Relaxed structures: BiF5

In BiF5, every Bi atom was replaced by As or Nb. Each began in the structure of BiF5, and the atoms and the lattice relaxed within its symmetry.

NbF5 (I4/m), unstable to distortion according to a learned potential, relaxed in PBE+D3(BJ) (VASP):
{"group": "I4/m", "cell": {"a": 6.553, "c": 4.084}, "sites": [["F", "2b", 0, 0, 0.5], ["F", "8h", 0.0899, 0.2715, 0], ["Nb", "2a", 0, 0, 0]]}

NbF5 (I4/m), held on the lattice of BiF5, relaxed in PBE+D3(BJ) (VASP):
{"group": "I4/m", "cell": {"a": 6.572, "c": 4.338}, "sites": [["F", "2b", 0, 0, 0.5], ["F", "8h", 0.0904, 0.2699, 0], ["Nb", "2a", 0, 0, 0]]}
